Relaxed structures: Ti6CuGa2

In Ti6CuGa2, a fraction x of the Ga atoms was replaced by Al. Every composition used one cell of 9 atoms with 2 of these sites, and the atoms and the lattice relaxed.

Ti6CuGa2 (P-62m), relaxed in BEEF-vdW (VASP):
{"group": "P-62m", "cell": {"a": 7.361, "c": 3.132}, "sites": [["Cu", "1a", 0, 0, 0], ["Ga", "2d", "1/3", "2/3", 0.5], ["Ti", "3f", 0, 0.6056, 0], ["Ti", "3g", 0, 0.2702, 0.5]]}

Ti6CuGa2 (P-62m), relaxed in r2SCAN+SOC (our DFT code):
{"group": "P-62m", "cell": {"a": 7.292, "c": 3.14}, "sites": [["Cu", "1a", 0, 0, 0], ["Ga", "2d", "1/3", "2/3", 0.5], ["Ti", "3f", 0, 0.6041, 0], ["Ti", "3g", 0, 0.2658, 0.5]]}

Ti6CuGa2 (P-62m), relaxed in HSE12 (our DFT code):
{"group": "P-62m", "cell": {"a": 7.291, "c": 3.111}, "sites": [["Cu", "1a", 0, 0, 0], ["Ga", "2d", "1/3", "2/3", 0.5], ["Ti", "3f", 0, 0.6045, 0], ["Ti", "3g", 0, 0.2677, 0.5]]}

Ti6CuAlGa (P-6), relaxed in PBEsol (our DFT code):
{"group": "P-6", "cell": {"a": 7.305, "c": 3.085}, "sites": [["Al", "1f", "2/3", "1/3", 0.5], ["Cu", "1a", 0, 0, 0], ["Ga", "1d", "1/3", "2/3", 0.5], ["Ti", "3j", 0.0039, 0.6083, 0], ["Ti", "3k", 0.0009, 0.2686, 0.5]]}

Ti6CuAlGa (P-6), relaxed in BEEF-vdW (VASP):
{"group": "P-6", "cell": {"a": 7.408, "c": 3.109}, "sites": [["Al", "1f", "2/3", "1/3", 0.5], ["Cu", "1a", 0, 0, 0], ["Ga", "1d", "1/3", "2/3", 0.5], ["Ti", "3j", 0.0022, 0.6079, 0], ["Ti", "3k", 0.0004, 0.2713, 0.5]]}

Ti6CuAlGa (P-6), relaxed in r2SCAN+SOC (our DFT code):
{"group": "P-6", "cell": {"a": 7.349, "c": 3.117}, "sites": [["Al", "1f", "2/3", "1/3", 0.5], ["Cu", "1a", 0, 0, 0], ["Ga", "1d", "1/3", "2/3", 0.5], ["Ti", "3j", 0.0037, 0.6073, 0], ["Ti", "3k", 0.0008, 0.2669, 0.5]]}

Ti6CuAlGa (P-6), relaxed in HSE12 (our DFT code):
{"group": "P-6", "cell": {"a": 7.344, "c": 3.085}, "sites": [["Al", "1f", "2/3", "1/3", 0.5], ["Cu", "1a", 0, 0, 0], ["Ga", "1d", "1/3", "2/3", 0.5], ["Ti", "3j", 0.003, 0.6072, 0], ["Ti", "3k", 0.0005, 0.2695, 0.5]]}

Ti6CuAlGa (P-6), relaxed in HSE06 (our DFT code):
{"group": "P-6", "cell": {"a": 7.353, "c": 3.094}, "sites": [["Al", "1f", "2/3", "1/3", 0.5], ["Cu", "1a", 0, 0, 0], ["Ga", "1d", "1/3", "2/3", 0.5], ["Ti", "3j", 0.003, 0.6071, 0], ["Ti", "3k", 0.0005, 0.2691, 0.5]]}

Ti6CuAl2 (P-62m), relaxed in PBEsol (our DFT code):
{"group": "P-62m", "cell": {"a": 7.362, "c": 3.065}, "sites": [["Al", "2d", "1/3", "2/3", 0.5], ["Cu", "1a", 0, 0, 0], ["Ti", "3f", 0, 0.6085, 0], ["Ti", "3g", 0, 0.2688, 0.5]]}

Ti6CuAl2 (P-62m), relaxed in BEEF-vdW (VASP):
{"group": "P-62m", "cell": {"a": 7.455, "c": 3.087}, "sites": [["Al", "2d", "1/3", "2/3", 0.5], ["Cu", "1a", 0, 0, 0], ["Ti", "3f", 0, 0.6082, 0], ["Ti", "3g", 0, 0.2721, 0.5]]}

Ti6CuAl2 (P-62m), relaxed in r2SCAN+SOC (our DFT code):
{"group": "P-62m", "cell": {"a": 7.407, "c": 3.094}, "sites": [["Al", "2d", "1/3", "2/3", 0.5], ["Cu", "1a", 0, 0, 0], ["Ti", "3f", 0, 0.6073, 0], ["Ti", "3g", 0, 0.2673, 0.5]]}
